Relaxed structures: K2TlAsCl6

In K2TlAsCl6, one K atom in 6 (site 1 of 2) was replaced by Rb or Sr. All runs used one cell of 30 atoms, in which the atoms and the lattice relaxed.

Rb substituting for K (site 1 of 2) in K2TlAsCl6 (R3), 1 in 6, relaxed in r2SCAN (VASP):
30
Lattice="-3.8105 -6.5999 0 3.8105 -6.5999 0 0 0 18.6577" pbc="T T T"
Rb 0 0 0.392
Cl 1.405 -10.262 0.719
Cl -1.969 -9.285 0.719
Cl 0.564 -6.852 0.719
Tl 0 -4.4 2.378
K 0 -8.8 3.258
Cl -1.725 -6.314 4.156
Cl 2.52 -4.937 4.156
Cl -0.795 -1.949 4.156
As 0 0 5.578
K 0 -4.4 6.25
Cl 0.817 -11.378 7.048
Cl -2.641 -8.218 7.048
Cl 1.824 -6.803 7.048
Tl 0 -8.8 8.544
K 0 0 9.626
Cl -0.765 -6.406 10.422
Cl 2.12 -4.06 10.422
Cl -1.354 -2.734 10.422
As 0 -4.4 11.806
K 0 -8.8 12.536
Cl 1.162 -5.995 13.291
Cl -1.962 -4.608 13.291
Cl 0.801 -2.596 13.291
Tl 0 0 14.679
K 0 -4.4 15.955
Cl -0.632 -10.786 16.516
Cl 2.036 -8.354 16.516
Cl -1.404 -7.26 16.516
As 0 -8.8 17.871

Rb substituting for K (site 1 of 2) in K2TlAsCl6 (R3), 1 in 6, relaxed in PBEsol (GPAW):
30
Lattice="-3.7496 -6.4946 0 3.7496 -6.4946 0 0 0 18.7509" pbc="T T T"
Rb 0 0 0.289
Cl 1.381 -10.106 0.762
Cl -1.943 -9.132 0.762
Cl 0.562 -6.74 0.762
Tl 0 -4.33 2.391
K 0 -8.659 3.287
Cl -1.69 -6.169 4.199
Cl 2.438 -4.874 4.199
Cl -0.747 -1.946 4.199
As 0 0 5.6
K 0 -4.33 6.286
Cl 0.775 -11.155 7.083
Cl -2.548 -8.083 7.083
Cl 1.774 -6.741 7.083
Tl 0 -8.659 8.595
K 0 0 9.631
Cl -0.725 -6.311 10.464
Cl 2.078 -3.967 10.464
Cl -1.353 -2.712 10.464
As 0 -4.33 11.838
K 0 -8.659 12.575
Cl 1.203 -5.902 13.331
Cl -1.963 -4.586 13.331
Cl 0.76 -2.502 13.331
Tl 0 0 14.797
K 0 -4.33 15.919
Cl -0.638 -10.634 16.641
Cl 2.029 -8.225 16.641
Cl -1.391 -7.12 16.641
As 0 -8.659 18.004

Sr substituting for K (site 1 of 2) in K2TlAsCl6 (R3), 1 in 6, spin-polarized, relaxed in r2SCAN (VASP):
30
Lattice="-3.7007 -6.4099 0 3.7007 -6.4099 0 0 0 19.8546" pbc="T T T"
Cl 0.684 -10.433 1.312
Cl -1.976 -8.195 1.312
Cl 1.292 -7.011 1.312
Tl 0 -4.273 2.269
K 0 -8.546 4.017
Cl -1.673 -5.886 4.443
Cl 2.233 -4.916 4.443
Cl -0.56 -2.018 4.443
As 0 0 5.782
K 0 -4.273 6.672
Cl 0.616 -10.889 7.302
Cl -2.337 -7.909 7.302
Cl 1.721 -6.841 7.302
Tl 0 -8.546 9.107
K 0 0 9.871
Cl -0.781 -6.194 11.019
Cl 2.054 -3.989 11.019
Cl -1.273 -2.636 11.019
As 0 -4.273 12.458
K 0 -8.546 13.035
Cl 1.215 -5.86 13.951
Cl -1.982 -4.533 13.951
Cl 0.766 -2.427 13.951
Tl 0 0 15.702
K 0 -4.273 16.485
Cl -0.899 -10.681 17.863
Cl 2.298 -8.258 17.863
Cl -1.399 -6.7 17.863
As 0 -8.546 19.512
Sr 0 0 19.625

Sr substituting for K (site 1 of 2) in K2TlAsCl6 (R3), 1 in 6, spin-polarized, relaxed in PBEsol (GPAW):
30
Lattice="-3.6559 -6.3322 0 3.6559 -6.3322 0 0 0 19.7536" pbc="T T T"
Cl 0.844 -10.287 1.162
Cl -2.019 -8.251 1.162
Cl 1.175 -6.79 1.162
Tl 0 -4.221 2.425
K 0 -8.443 3.765
Cl -1.627 -5.873 4.474
Cl 2.244 -4.805 4.474
Cl -0.617 -1.987 4.474
As 0 0 5.842
K 0 -4.221 6.637
Cl 0.652 -10.782 7.359
Cl -2.352 -7.838 7.359
Cl 1.699 -6.708 7.359
Tl 0 -8.443 9.065
K 0 0 9.911
Cl -0.722 -6.145 10.982
Cl 2.027 -3.885 10.982
Cl -1.304 -2.634 10.982
As 0 -4.221 12.404
K 0 -8.443 13.031
Cl 1.244 -5.778 13.916
Cl -1.97 -4.521 13.916
Cl 0.726 -2.366 13.916
Tl 0 0 15.604
K 0 -4.221 16.406
Cl -0.789 -10.5 17.709
Cl 2.176 -8.098 17.709
Cl -1.387 -6.732 17.709
As 0 -8.443 19.27
Sr 0 0 19.502
